Relaxed structures: RhF3

The amount of O in RhF3 was varied, by putting it in place of one F atom in cells of 32 and 16 atoms. In each cell the atoms and the lattice relaxed.

O substituting for F in RhF3 (Fd-3m), 4.17% O, spin-polarized, relaxed in HSE06:
{"group": "Pmm2", "cell": {"a": 7.221, "b": 7.28, "c": 10.328}, "sites": [["F", "1a", 0, 0, 0.2992], ["F", "1a", 0, 0, 0.6963], ["F", "1b", 0, 0.5, 0.5514], ["F", "1c", 0.5, 0, 0.0519], ["F", "1c", 0.5, 0, 0.4481], ["F", "1d", 0.5, 0.5, 0.197], ["F", "1d", 0.5, 0.5, 0.8127], ["F", "4i", 0.1955, 0.3036, 0.7504], ["F", "4i", 0.1981, 0.1978, 0.4983], ["F", "4i", 0.2975, 0.3016, 0.0012], ["F", "4i", 0.3015, 0.1981, 0.2491], ["O", "1b", 0, 0.5, 0.9487], ["Rh", "2e", 0.25, 0, 0.3736], ["Rh", "2f", 0.2375, 0.5, 0.8776], ["Rh", "2g", 0, 0.25, 0.6238], ["Rh", "2h", 0.5, 0.2504, 0.1242]]}

O substituting for F in RhF3 (Fd-3m), 4.17% O, spin-polarized, relaxed in PBEsol:
{"group": "Pmm2", "cell": {"a": 7.174, "b": 7.216, "c": 10.24}, "sites": [["F", "1a", 0, 0, 0.2943], ["F", "1a", 0, 0, 0.7007], ["F", "1b", 0, 0.5, 0.5456], ["F", "1c", 0.5, 0, 0.0472], ["F", "1c", 0.5, 0, 0.4526], ["F", "1d", 0.5, 0.5, 0.2023], ["F", "1d", 0.5, 0.5, 0.8107], ["F", "4i", 0.1987, 0.2986, 0.7509], ["F", "4i", 0.2032, 0.2032, 0.498], ["F", "4i", 0.2943, 0.2945, 0.0005], ["F", "4i", 0.2965, 0.2036, 0.2492], ["O", "1b", 0, 0.5, 0.9534], ["Rh", "2e", 0.25, 0, 0.3734], ["Rh", "2f", 0.235, 0.5, 0.8783], ["Rh", "2g", 0, 0.25, 0.6232], ["Rh", "2h", 0.5, 0.2503, 0.1245]]}

O substituting for F in RhF3 (Fd-3m), 4.17% O, spin-polarized, relaxed in r2SCAN:
{"group": "Pmm2", "cell": {"a": 7.216, "b": 7.264, "c": 10.306}, "sites": [["F", "1a", 0, 0, 0.2961], ["F", "1a", 0, 0, 0.6991], ["F", "1b", 0, 0.5, 0.5478], ["F", "1c", 0.5, 0, 0.0488], ["F", "1c", 0.5, 0, 0.4508], ["F", "1d", 0.5, 0.5, 0.2002], ["F", "1d", 0.5, 0.5, 0.8125], ["F", "4i", 0.1976, 0.3007, 0.7506], ["F", "4i", 0.2013, 0.2011, 0.4981], ["F", "4i", 0.2951, 0.2973, 0.0008], ["F", "4i", 0.2984, 0.2015, 0.2491], ["O", "1b", 0, 0.5, 0.9518], ["Rh", "2e", 0.25, 0, 0.3734], ["Rh", "2f", 0.2355, 0.5, 0.8782], ["Rh", "2g", 0, 0.25, 0.6234], ["Rh", "2h", 0.5, 0.2504, 0.1242]]}

O substituting for F in RhF3 (Fd-3m), 8.33% O, spin-polarized, relaxed in HSE06:
{"group": "Imm2", "cell": {"a": 7.174, "b": 7.279, "c": 10.358}, "sites": [["F", "2a", 0, 0, 0.3043], ["F", "2a", 0, 0, 0.6904], ["F", "2b", 0, 0.5, 0.4489], ["F", "8e", 0.1962, 0.3034, 0.2505], ["F", "8e", 0.2025, 0.1984, 0.5004], ["O", "2b", 0, 0.5, 0.0519], ["Rh", "4c", 0.2378, 0.5, 0.1237], ["Rh", "4d", 0, 0.2497, 0.3768]]}

O substituting for F in RhF3 (Fd-3m), 8.33% O, spin-polarized, relaxed in PBEsol:
{"group": "Imm2", "cell": {"a": 7.144, "b": 7.219, "c": 10.273}, "sites": [["F", "2a", 0, 0, 0.308], ["F", "2a", 0, 0, 0.7], ["F", "2b", 0, 0.5, 0.5459], ["F", "8e", 0.1991, 0.2982, 0.75], ["F", "8e", 0.2057, 0.2054, 0.4986], ["O", "2b", 0, 0.5, 0.9523], ["Rh", "4c", 0.2352, 0.5, 0.8767], ["Rh", "4d", 0, 0.2497, 0.6228]]}

O substituting for F in RhF3 (Fd-3m), 8.33% O, spin-polarized, relaxed in r2SCAN:
{"group": "Imm2", "cell": {"a": 7.179, "b": 7.264, "c": 10.337}, "sites": [["F", "2a", 0, 0, 0.3094], ["F", "2a", 0, 0, 0.6984], ["F", "2b", 0, 0.5, 0.5477], ["F", "8e", 0.1982, 0.3003, 0.7497], ["F", "8e", 0.2048, 0.2026, 0.499], ["O", "2b", 0, 0.5, 0.9508], ["Rh", "4c", 0.2358, 0.5, 0.8766], ["Rh", "4d", 0, 0.2496, 0.6228]]}
